Relaxed structures: In5GaAs2Sb4

Biaxial strain was applied to In5GaAs2Sb4 in the (001) plane. Positive strain is tensile. Indices refer to the conventional cell of the ordered crystal (C2). The atoms and the rest of the lattice relaxed, so that the only stress is the imposed one.

In5GaAs2Sb4 (C2), relaxed in SOGGA (VASP):
{"group": "C2", "cell": {"a": 14.078, "b": 6.269, "c": 8.878, "beta": 108.39}, "sites": [["As", "4c", 0.0009, 0.0976, 0.7616], ["Ga", "2a", 0, 0.3117, 0], ["In", "2b", 0, 0.3151, 0.5], ["In", "4c", 0.1566, 0.8449, 0.3227], ["In", "4c", 0.1573, 0.8439, 0.8341], ["Sb", "4c", 0.1592, 0.5642, 0.0791], ["Sb", "4c", 0.166, 0.586, 0.5833]]}

In5GaAs2Sb4 (C2), relaxed in r2SCAN+rVV10 (our DFT code):
{"group": "C2", "cell": {"a": 14.126, "b": 6.294, "c": 8.906, "beta": 108.36}, "sites": [["As", "4c", 0.0009, 0.0973, 0.7619], ["Ga", "2a", 0, 0.312, 0], ["In", "2b", 0, 0.3146, 0.5], ["In", "4c", 0.1566, 0.8451, 0.3227], ["In", "4c", 0.1574, 0.844, 0.8341], ["Sb", "4c", 0.159, 0.5644, 0.079], ["Sb", "4c", 0.1657, 0.5859, 0.5832]]}

In5GaAs2Sb4 (C2), relaxed in HISS (our DFT code):
{"group": "C2", "cell": {"a": 14.061, "b": 6.28, "c": 8.875, "beta": 108.35}, "sites": [["As", "4c", 0.0009, 0.0959, 0.7613], ["Ga", "2a", 0, 0.313, 0], ["In", "2b", 0, 0.3153, 0.5], ["In", "4c", 0.1571, 0.8443, 0.3236], ["In", "4c", 0.1579, 0.8429, 0.8339], ["Sb", "4c", 0.1593, 0.5665, 0.0792], ["Sb", "4c", 0.1656, 0.5862, 0.5831]]}

In5GaAs2Sb4 (C2), +1.5% biaxial strain in the (001) plane, relaxed in r2SCAN (our DFT code):
{"group": "C2", "cell": {"a": 14.407, "b": 6.422, "c": 8.893, "beta": 109.39}, "sites": [["As", "4c", 0.0009, 0.0951, 0.7617], ["Ga", "2a", 0, 0.3126, 0], ["In", "2b", 0, 0.317, 0.5], ["In", "4c", 0.1568, 0.8458, 0.3236], ["In", "4c", 0.1578, 0.8451, 0.8348], ["Sb", "4c", 0.1589, 0.5643, 0.0794], ["Sb", "4c", 0.1658, 0.5849, 0.5841]]}

In5GaAs2Sb4 (C2), +1.5% biaxial strain in the (001) plane, relaxed in PBEsol (our DFT code):
{"group": "C2", "cell": {"a": 14.34, "b": 6.386, "c": 8.849, "beta": 109.47}, "sites": [["As", "4c", 0.0009, 0.0953, 0.7613], ["Ga", "2a", 0, 0.3127, 0], ["In", "2b", 0, 0.3172, 0.5], ["In", "4c", 0.1568, 0.8457, 0.3237], ["In", "4c", 0.1577, 0.8451, 0.8351], ["Sb", "4c", 0.1591, 0.564, 0.0798], ["Sb", "4c", 0.166, 0.5849, 0.5844]]}

In5GaAs2Sb4 (C2), +1.5% biaxial strain in the (001) plane, relaxed in SOGGA (VASP):
{"group": "C2", "cell": {"a": 14.29, "b": 6.362, "c": 8.814, "beta": 109.48}, "sites": [["As", "4c", 0.0008, 0.0956, 0.7614], ["Ga", "2a", 0, 0.3125, 0], ["In", "2b", 0, 0.317, 0.5], ["In", "4c", 0.1568, 0.8459, 0.3235], ["In", "4c", 0.1576, 0.8453, 0.8351], ["Sb", "4c", 0.1591, 0.5635, 0.0798], ["Sb", "4c", 0.1659, 0.5849, 0.5844]]}

In5GaAs2Sb4 (C2), +1.5% biaxial strain in the (001) plane, relaxed in HISS (our DFT code):
{"group": "C2", "cell": {"a": 14.269, "b": 6.371, "c": 8.828, "beta": 109.32}, "sites": [["As", "4c", 0.0009, 0.0946, 0.7611], ["Ga", "2a", 0, 0.3135, 0], ["In", "2b", 0, 0.3177, 0.5], ["In", "4c", 0.1571, 0.8447, 0.3239], ["In", "4c", 0.1581, 0.8438, 0.8342], ["Sb", "4c", 0.1591, 0.566, 0.0793], ["Sb", "4c", 0.1658, 0.5853, 0.5837]]}

In5GaAs2Sb4 (C2), +3% biaxial strain in the (001) plane, relaxed in r2SCAN (our DFT code):
{"group": "C2", "cell": {"a": 14.621, "b": 6.516, "c": 8.842, "beta": 110.42}, "sites": [["As", "4c", 0.0008, 0.0936, 0.7614], ["Ga", "2a", 0, 0.313, 0], ["In", "2b", 0, 0.3185, 0.5], ["In", "4c", 0.1569, 0.8465, 0.3241], ["In", "4c", 0.158, 0.8462, 0.8354], ["Sb", "4c", 0.1589, 0.5639, 0.0798], ["Sb", "4c", 0.1658, 0.584, 0.5848]]}

In5GaAs2Sb4 (C2), +3% biaxial strain in the (001) plane, relaxed in PBEsol (our DFT code):
{"group": "C2", "cell": {"a": 14.553, "b": 6.48, "c": 8.797, "beta": 110.59}, "sites": [["As", "4c", 0.0008, 0.0938, 0.7611], ["Ga", "2a", 0, 0.3131, 0], ["In", "2b", 0, 0.3188, 0.5], ["In", "4c", 0.157, 0.8463, 0.3245], ["In", "4c", 0.158, 0.8463, 0.8359], ["Sb", "4c", 0.1591, 0.5636, 0.0803], ["Sb", "4c", 0.166, 0.5841, 0.5855]]}

In5GaAs2Sb4 (C2), +3% biaxial strain in the (001) plane, relaxed in SOGGA (VASP):
{"group": "C2", "cell": {"a": 14.502, "b": 6.456, "c": 8.757, "beta": 110.6}, "sites": [["As", "4c", 0.0008, 0.0939, 0.7612], ["Ga", "2a", 0, 0.313, 0], ["In", "2b", 0, 0.3187, 0.5], ["In", "4c", 0.157, 0.8467, 0.3244], ["In", "4c", 0.1579, 0.8465, 0.8362], ["Sb", "4c", 0.159, 0.563, 0.0804], ["Sb", "4c", 0.166, 0.584, 0.5855]]}

In5GaAs2Sb4 (C2), +3% biaxial strain in the (001) plane, relaxed in HISS (our DFT code):
{"group": "C2", "cell": {"a": 14.48, "b": 6.465, "c": 8.78, "beta": 110.28}, "sites": [["As", "4c", 0.0009, 0.0932, 0.7609], ["Ga", "2a", 0, 0.3139, 0], ["In", "2b", 0, 0.3191, 0.5], ["In", "4c", 0.1572, 0.8455, 0.3244], ["In", "4c", 0.1584, 0.8448, 0.8348], ["Sb", "4c", 0.1591, 0.5656, 0.0797], ["Sb", "4c", 0.1658, 0.5843, 0.5843]]}

In5GaAs2Sb4 (C2), +4.5% biaxial strain in the (001) plane, relaxed in r2SCAN (our DFT code):
{"group": "C2", "cell": {"a": 14.835, "b": 6.611, "c": 8.797, "beta": 111.48}, "sites": [["As", "4c", 0.0008, 0.0925, 0.7613], ["Ga", "2a", 0, 0.3133, 0], ["In", "2b", 0, 0.3198, 0.5], ["In", "4c", 0.1571, 0.8473, 0.3246], ["In", "4c", 0.1582, 0.8469, 0.8359], ["Sb", "4c", 0.1588, 0.5636, 0.0803], ["Sb", "4c", 0.1658, 0.5832, 0.5854]]}

In5GaAs2Sb4 (C2), +4.5% biaxial strain in the (001) plane, relaxed in PBEsol (our DFT code):
{"group": "C2", "cell": {"a": 14.766, "b": 6.574, "c": 8.713, "beta": 111.49}, "sites": [["As", "4c", 0.0008, 0.092, 0.761], ["Ga", "2a", 0, 0.3139, 0], ["In", "2b", 0, 0.3203, 0.5], ["In", "4c", 0.1571, 0.8482, 0.3245], ["In", "4c", 0.1583, 0.8483, 0.8363], ["Sb", "4c", 0.1591, 0.5623, 0.0803], ["Sb", "4c", 0.166, 0.582, 0.5857]]}

In5GaAs2Sb4 (C2), +4.5% biaxial strain in the (001) plane, relaxed in SOGGA (VASP):
{"group": "C2", "cell": {"a": 14.714, "b": 6.551, "c": 8.668, "beta": 111.51}, "sites": [["As", "4c", 0.0008, 0.0921, 0.761], ["Ga", "2a", 0, 0.3138, 0], ["In", "2b", 0, 0.3205, 0.5], ["In", "4c", 0.157, 0.8484, 0.3246], ["In", "4c", 0.1582, 0.8488, 0.8367], ["Sb", "4c", 0.159, 0.5617, 0.0805], ["Sb", "4c", 0.1661, 0.5819, 0.5862]]}

In5GaAs2Sb4 (C2), +4.5% biaxial strain in the (001) plane, relaxed in r2SCAN+rVV10 (our DFT code):
{"group": "C2", "cell": {"a": 14.765, "b": 6.577, "c": 8.743, "beta": 111.66}, "sites": [["As", "4c", 0.0008, 0.0926, 0.7613], ["Ga", "2a", 0, 0.3134, 0], ["In", "2b", 0, 0.3195, 0.5], ["In", "4c", 0.1571, 0.8475, 0.3247], ["In", "4c", 0.1582, 0.8473, 0.8363], ["Sb", "4c", 0.1588, 0.563, 0.0804], ["Sb", "4c", 0.1658, 0.5831, 0.5857]]}

In5GaAs2Sb4 (C2), +4.5% biaxial strain in the (001) plane, relaxed in HISS (our DFT code):
{"group": "C2", "cell": {"a": 14.691, "b": 6.559, "c": 8.738, "beta": 111.18}, "sites": [["As", "4c", 0.0008, 0.0919, 0.7607], ["Ga", "2a", 0, 0.3137, 0], ["In", "2b", 0, 0.3196, 0.5], ["In", "4c", 0.1573, 0.8469, 0.3249], ["In", "4c", 0.1585, 0.8465, 0.8353], ["Sb", "4c", 0.1591, 0.5649, 0.0801], ["Sb", "4c", 0.1657, 0.5831, 0.5849]]}

In5GaAs2Sb4 (C2), +4.5% biaxial strain in the (001) plane, other dimensions held, relaxed in r2SCAN (our DFT code):
{"group": "C2", "cell": {"a": 14.833, "b": 6.611, "c": 8.991, "beta": 109.14}, "sites": [["As", "4c", 0.0009, 0.0927, 0.7612], ["Ga", "2a", 0, 0.3132, 0], ["In", "2b", 0, 0.32, 0.5], ["In", "4c", 0.1568, 0.8463, 0.3238], ["In", "4c", 0.1581, 0.8455, 0.8345], ["Sb", "4c", 0.159, 0.5649, 0.0794], ["Sb", "4c", 0.1659, 0.584, 0.5842]]}

In5GaAs2Sb4 (C2), +4.5% biaxial strain in the (001) plane, other dimensions held, relaxed in PBEsol (our DFT code):
{"group": "C2", "cell": {"a": 14.764, "b": 6.574, "c": 8.951, "beta": 109.17}, "sites": [["As", "4c", 0.0009, 0.0927, 0.7609], ["Ga", "2a", 0, 0.3134, 0], ["In", "2b", 0, 0.3201, 0.5], ["In", "4c", 0.1568, 0.8463, 0.324], ["In", "4c", 0.1582, 0.8457, 0.8347], ["Sb", "4c", 0.1592, 0.5647, 0.0796], ["Sb", "4c", 0.1661, 0.5839, 0.5844]]}

In5GaAs2Sb4 (C2), +4.5% biaxial strain in the (001) plane, other dimensions held, relaxed in SOGGA (VASP):
{"group": "C2", "cell": {"a": 14.712, "b": 6.551, "c": 8.918, "beta": 109.16}, "sites": [["As", "4c", 0.0009, 0.093, 0.761], ["Ga", "2a", 0, 0.3132, 0], ["In", "2b", 0, 0.3201, 0.5], ["In", "4c", 0.1568, 0.8464, 0.3237], ["In", "4c", 0.1581, 0.8459, 0.8347], ["Sb", "4c", 0.1592, 0.5642, 0.0795], ["Sb", "4c", 0.1661, 0.5839, 0.5844]]}

In5GaAs2Sb4 (C2), +4.5% biaxial strain in the (001) plane, other dimensions held, relaxed in HISS (our DFT code):
{"group": "C2", "cell": {"a": 14.69, "b": 6.559, "c": 8.92, "beta": 109.12}, "sites": [["As", "4c", 0.0009, 0.0921, 0.7606], ["Ga", "2a", 0, 0.3136, 0], ["In", "2b", 0, 0.3197, 0.5], ["In", "4c", 0.1571, 0.846, 0.3243], ["In", "4c", 0.1584, 0.8452, 0.8342], ["Sb", "4c", 0.1593, 0.5661, 0.0794], ["Sb", "4c", 0.1658, 0.5839, 0.584]]}
